Relaxed structures: Ag2HgSiS3Se

Films of Ag2HgSiS3Se with (010) faces were cut to different thicknesses. Each has the bulk's composition, and bare surfaces. Indices refer to the conventional cell of the ordered crystal (Cm). The in-plane lattice was held at the bulk's, and all atoms relaxed.

Ag2HgSiS3Se (Cm), relaxed in HSE06 (VASP):
{"group": "Cm", "cell": {"a": 8.013, "b": 7.917, "c": 7.089, "beta": 123.83}, "sites": [["Ag", "4b", 0.0047, 0.232, 0.9995], ["Hg", "2a", 0.4896, 0, 0.4947], ["S", "2a", 0.3774, 0.5, 0.6996], ["S", "4b", 0.3819, 0.2839, 0.2637], ["Se", "2a", 0.3235, 0, 0.7274], ["Si", "2a", 0.4806, 0.5, 0.4798]]}

The (010) surface of Ag2HgSiS3Se (Cm), 3.9 Å film, relaxed in HSE06 (VASP):
8
Lattice="7.1553 -0.099 0 -2.5139 6.6311 0 0 0 16.5619" pbc="T T F"
S 2.033 5.639 6.421
Ag 2.649 3.401 6.828
S 3.825 1.833 8.281
Hg 5.398 3.717 8.281
Si 1.271 6.116 8.281
Se -1.045 6.165 8.281
Ag 2.649 3.401 9.734
S 2.033 5.639 10.141

The (010) surface of Ag2HgSiS3Se (Cm), 3.9 Å film, relaxed in PBEsol (VASP):
8
Lattice="7.0044 0.0005 0 -2.3704 6.5242 0 0 0 16.5619" pbc="T T F"
S 1.824 5.348 6.392
Ag 2.827 3.308 6.9
S 4.136 1.842 8.281
Hg 5.24 4.133 8.281
Si 1.245 6 8.281
Se -1.011 6.49 8.281
Ag 2.827 3.308 9.661
S 1.824 5.348 10.17

The (010) surface of Ag2HgSiS3Se (Cm), 3.9 Å film, relaxed in r2SCAN (VASP):
8
Lattice="7.1138 -0.0362 0 -2.4416 6.5952 0 0 0 16.5619" pbc="T T F"
S 1.925 5.505 6.406
Ag 2.769 3.364 6.876
S 4.033 1.844 8.281
Hg 5.375 3.961 8.281
Si 1.266 6.09 8.281
Se -1.042 6.366 8.281
Ag 2.769 3.364 9.686
S 1.925 5.505 10.155

The (010) surface of Ag2HgSiS3Se (Cm), 7.9 Å film, relaxed in HSE06 (VASP):
16
Lattice="7.1553 -0.099 0 -2.5139 6.6311 0 0 0 20.4919" pbc="T T F"
S 2.133 5.873 6.329
Ag 2.7 3.684 7.051
Se -1.157 5.911 7.811
Si 1.121 6.463 8.011
S 3.657 1.95 8.393
Hg -1.085 3.702 8.951
S 2.035 5.527 9.785
Ag 4.575 6.165 10.098
Ag 2.254 2.899 10.393
S -0.286 2.261 10.707
Hg 3.75 0.337 11.541
S -1.178 5.315 12.099
Si -1.2 3.197 12.481
Se 3.677 2.546 12.681
Ag 0.379 0.418 13.44
S -0.188 2.607 14.163

The (010) surface of Ag2HgSiS3Se (Cm), 7.9 Å film, relaxed in PBEsol (VASP):
16
Lattice="7.0044 0.0005 0 -2.3704 6.5242 0 0 0 20.4919" pbc="T T F"
S 2.209 5.798 6.366
Ag 2.705 3.702 7.248
Se -1.113 5.91 7.825
Si 1.185 6.379 8.061
S 3.661 1.976 8.485
Hg -1.06 3.677 8.936
S 2.101 5.446 9.85
Ag 4.536 6.152 10.125
Ag 2.219 2.89 10.367
S -0.216 2.184 10.642
Hg 3.628 0.415 11.556
S -1.027 5.238 12.007
Si -1.132 3.116 12.431
Se 3.575 2.648 12.667
Ag 0.388 0.44 13.244
S -0.108 2.536 14.125

The (010) surface of Ag2HgSiS3Se (Cm), 7.9 Å film, relaxed in r2SCAN (VASP):
16
Lattice="7.1138 -0.0362 0 -2.4416 6.5952 0 0 0 20.4919" pbc="T T F"
S 2.185 5.861 6.337
Ag 2.726 3.717 7.16
Se -1.128 5.934 7.798
Si 1.162 6.458 8.013
S 3.682 1.968 8.431
Hg -1.011 3.733 8.963
S 2.06 5.498 9.799
Ag 4.567 6.148 10.117
Ag 2.231 2.868 10.375
S -0.276 2.218 10.693
Hg 3.766 0.417 11.529
S -1.096 5.283 12.061
Si -1.175 3.178 12.478
Se 3.65 2.618 12.693
Ag 0.39 0.437 13.331
S -0.151 2.581 14.155

The (010) surface of Ag2HgSiS3Se (Cm), 11.8 Å film, relaxed in HSE06 (VASP):
24
Lattice="7.1553 -0.099 0 -2.5139 6.6311 0 0 0 24.4219" pbc="T T F"
S 2.231 5.968 6.412
Ag 2.711 3.733 6.959
Se -1.052 5.959 7.882
Si 1.221 6.462 8.13
S 3.688 2.01 8.279
Hg -1.348 3.582 8.709
S 2.107 5.736 9.959
Ag 2.264 3.193 10.057
Ag 4.639 6.243 10.074
S -0.137 2.355 10.54
Se 3.765 2.518 12.211
Si -1.17 3.191 12.211
S -1.307 5.328 12.211
Hg 1.034 6.508 12.211
S -0.137 2.355 13.882
Ag 4.639 6.243 14.348
Ag 2.264 3.193 14.365
S 2.107 5.736 14.463
Hg -1.348 3.582 15.713
S 3.688 2.01 16.143
Si 1.221 6.462 16.292
Se -1.052 5.959 16.539
Ag 2.711 3.733 17.463
S 2.231 5.968 18.01

The (010) surface of Ag2HgSiS3Se (Cm), 11.8 Å film, relaxed in PBEsol (VASP):
24
Lattice="7.0044 0.0005 0 -2.3704 6.5242 0 0 0 24.4219" pbc="T T F"
S 2.305 5.928 6.424
Ag 2.748 3.78 7.146
Se -1.002 5.944 7.886
Si 1.289 6.406 8.158
S 3.672 2.048 8.389
Hg -1.238 3.598 8.783
Ag 2.173 3.164 10.044
S 2.164 5.653 10
Ag 4.633 6.167 10.11
S -0.09 2.236 10.538
Se 3.642 2.596 12.211
Si -1.121 3.12 12.211
S -1.226 5.276 12.211
Hg 1.118 6.49 12.211
S -0.09 2.236 13.884
Ag 4.633 6.167 14.312
Ag 2.173 3.164 14.378
S 2.164 5.653 14.422
Hg -1.238 3.598 15.639
S 3.672 2.048 16.033
Si 1.289 6.406 16.264
Se -1.002 5.944 16.536
Ag 2.748 3.78 17.276
S 2.305 5.928 17.998

The (010) surface of Ag2HgSiS3Se (Cm), 11.8 Å film, relaxed in r2SCAN (VASP):
24
Lattice="7.1138 -0.0362 0 -2.4416 6.5952 0 0 0 24.4219" pbc="T T F"
S 2.263 5.947 6.405
Ag 2.76 3.768 7.086
Se -1.033 6.027 7.86
Si 1.265 6.492 8.119
S 3.774 2.045 8.328
Hg -1.167 3.686 8.774
Ag 2.217 3.141 9.996
S 2.105 5.686 9.955
Ag 4.614 6.181 10.088
S -0.138 2.277 10.551
Se 3.709 2.595 12.211
Si 5.939 3.129 12.211
S -1.264 5.304 12.211
Hg 1.129 6.544 12.211
S -0.138 2.277 13.871
Ag 4.614 6.181 14.334
Ag 2.217 3.141 14.426
S 2.105 5.686 14.467
Hg -1.167 3.686 15.647
S 3.774 2.045 16.094
Si 1.265 6.492 16.303
Se -1.033 6.027 16.562
Ag 2.76 3.768 17.336
S 2.263 5.947 18.017
